Relaxed structures: InSn

Films of InSn with (001) faces were cut to different thicknesses. Each has the bulk's composition, and bare surfaces. Indices refer to the conventional cell of the ordered crystal (Pmmn). On the tetragonal axes of the simpler crystal in which In and Sn aren't told apart, (001) is of the type {100}. The in-plane lattice was held at the bulk's, and all atoms relaxed.

InSn (Pmmn), relaxed in r2SCAN:
{"group": "Pmmn", "origin": 2, "cell": {"a": 3.464, "b": 4.477, "c": 6.931}, "sites": [["In", "2a", 0.25, 0.25, 0.3773], ["Sn", "2a", 0.25, 0.25, 0.8763]]}

InSn (Pmmn), relaxed in PBEsol:
{"group": "Pmmn", "origin": 2, "cell": {"a": 3.428, "b": 4.455, "c": 6.831}, "sites": [["In", "2a", 0.25, 0.25, 0.3774], ["Sn", "2a", 0.25, 0.25, 0.8748]]}

InSn (Pmmn), relaxed in r2SCAN+SOC (doubtful: it relaxed to a cell whose proportions differ from the given one's by over 8%):
{"group": "Pmmn", "origin": 2, "cell": {"a": 3.481, "b": 4.24, "c": 7.294}, "sites": [["In", "2a", 0.25, 0.25, 0.3742], ["Sn", "2a", 0.25, 0.25, 0.8814]]}

The (001) surface of InSn (Pmmn), 6.7 Å film, relaxed in r2SCAN:
4
Lattice="3.4636 0 0 0 4.4801 0 0 0 17.9806" pbc="T T F"
Sn 0.866 1.12 6.718
In 2.598 3.36 8.111
In 0.866 1.12 9.869
Sn 2.598 3.36 11.263

The (001) surface of InSn (Pmmn), 6.7 Å film, relaxed in PBEsol:
4
Lattice="3.4275 0 0 0 4.4551 0 0 0 17.9806" pbc="T T F"
Sn 0.857 1.114 6.722
In 2.571 3.341 8.127
In 0.857 1.114 9.854
Sn 2.571 3.341 11.258

The (001) surface of InSn (Pmmn), 6.7 Å film, relaxed in r2SCAN+SOC:
4
Lattice="3.4818 0 0 0 4.2367 0 0 0 17.9806" pbc="T T F"
Sn 0.87 1.059 6.679
In 2.611 3.178 8.125
In 0.87 1.059 9.855
Sn 2.611 3.178 11.301

The (001) surface of InSn (Pmmn), 13.4 Å film, relaxed in r2SCAN:
8
Lattice="3.4636 0 0 0 4.4801 0 0 0 24.694" pbc="T T F"
Sn 0.866 1.12 6.627
In 2.598 3.36 7.95
In 0.866 1.12 9.765
Sn 2.598 3.36 11.201
Sn 0.866 1.12 13.493
In 2.598 3.36 14.929
In 0.866 1.12 16.744
Sn 2.598 3.36 18.067

The (001) surface of InSn (Pmmn), 13.4 Å film, relaxed in PBEsol:
8
Lattice="3.4275 0 0 0 4.4551 0 0 0 24.694" pbc="T T F"
Sn 0.857 1.114 6.727
In 2.571 3.341 8.07
In 0.857 1.114 9.835
Sn 2.571 3.341 11.346
Sn 0.857 1.114 13.348
In 2.571 3.341 14.859
In 0.857 1.114 16.624
Sn 2.571 3.341 17.967

The (001) surface of InSn (Pmmn), 13.4 Å film, relaxed in r2SCAN+SOC:
8
Lattice="3.4818 0 0 0 4.2367 0 0 0 24.694" pbc="T T F"
Sn 0.87 1.059 6.45
In 2.611 3.178 7.859
In 0.87 1.059 9.633
Sn 2.611 3.178 11.121
Sn 0.87 1.059 13.573
In 2.611 3.178 15.061
In 0.87 1.059 16.835
Sn 2.611 3.178 18.244

The (001) surface of InSn (Pmmn), 20.1 Å film, relaxed in r2SCAN:
12
Lattice="3.4636 0 0 0 4.4801 0 0 0 31.4074" pbc="T T F"
Sn 0.866 1.12 6.576
In 2.598 3.36 7.87
In 0.866 1.12 9.705
Sn 2.598 3.36 11.143
Sn 0.866 1.12 13.333
In 2.598 3.36 14.796
In 0.866 1.12 16.611
Sn 2.598 3.36 18.074
Sn 0.866 1.12 20.265
In 2.598 3.36 21.702
In 0.866 1.12 23.537
Sn 2.598 3.36 24.832

The (001) surface of InSn (Pmmn), 20.1 Å film, relaxed in PBEsol:
12
Lattice="3.4275 0 0 0 4.4551 0 0 0 31.4074" pbc="T T F"
Sn 0.857 1.114 6.718
In 2.571 3.341 8.033
In 0.857 1.114 9.825
Sn 2.571 3.341 11.325
Sn 0.857 1.114 13.265
In 2.571 3.341 14.834
In 0.857 1.114 16.574
Sn 2.571 3.341 18.142
Sn 0.857 1.114 20.082
In 2.571 3.341 21.583
In 0.857 1.114 23.374
Sn 2.571 3.341 24.69

The (001) surface of InSn (Pmmn), 20.1 Å film, relaxed in r2SCAN+SOC:
12
Lattice="3.4818 0 0 0 4.2367 0 0 0 31.4074" pbc="T T F"
Sn 0.87 1.059 6.238
In 2.611 3.178 7.649
In 0.87 1.059 9.417
Sn 2.611 3.178 10.913
Sn 0.87 1.059 13.309
In 2.611 3.178 14.807
In 0.87 1.059 16.6
Sn 2.611 3.178 18.098
Sn 0.87 1.059 20.494
In 2.611 3.178 21.99
In 0.87 1.059 23.759
Sn 2.611 3.178 25.17
